Relaxed structures: NaLiBe2Sb2

In NaLiBe2Sb2, a fraction x of the Li atoms was replaced by Ag. Every composition used one cell of 12 atoms with 2 of these sites, and the atoms and the lattice relaxed.

NaLiBe2Sb2 (C2/m), relaxed in PBEsol:
{"group": "C2/m", "cell": {"a": 7.148, "b": 4.129, "c": 7.887, "beta": 90.05}, "sites": [["Be", "4i", 0.1665, 0.5, 0.6338], ["Li", "2c", 0, 0, 0.5], ["Na", "2a", 0, 0, 0], ["Sb", "4i", 0.1669, 0.5, 0.2804]]}

Na2LiAgBe4Sb4 (C2/m), unstable to distortion according to a learned potential, relaxed in r2SCAN (doubtful: this method may have relaxed the cell to another structure than the given one):
{"group": "C2/m", "cell": {"a": 18.622, "b": 4.137, "c": 7.141, "beta": 112.28}, "sites": [["Ag", "2d", 0, 0.5, 0.5], ["Be", "4i", 0.1013, 0, 0.4383], ["Be", "4i", 0.1028, 0.5, 0.9326], ["Li", "2a", 0, 0, 0], ["Na", "4i", 0.2494, 0, 0.2561], ["Sb", "4i", 0.1126, 0.5, 0.279], ["Sb", "4i", 0.1206, 0, 0.7884]]}

NaAgBe2Sb2 (C2/m), relaxed in PBEsol:
{"group": "C2/m", "cell": {"a": 7.173, "b": 4.144, "c": 8.131, "beta": 90.14}, "sites": [["Ag", "2c", 0, 0, 0.5], ["Be", "4i", 0.166, 0.5, 0.6434], ["Na", "2a", 0, 0, 0], ["Sb", "4i", 0.1673, 0.5, 0.27]]}

NaAgBe2Sb2 (C2/m), relaxed in r2SCAN (doubtful: this method may have relaxed the cell to another structure than the given one):
{"group": "C2/m", "cell": {"a": 7.17, "b": 4.14, "c": 8.549, "beta": 90.02}, "sites": [["Ag", "2c", 0, 0, 0.5], ["Be", "4i", 0.1667, 0.5, 0.6884], ["Na", "2a", 0, 0, 0], ["Sb", "4i", 0.1667, 0.5, 0.2655]]}
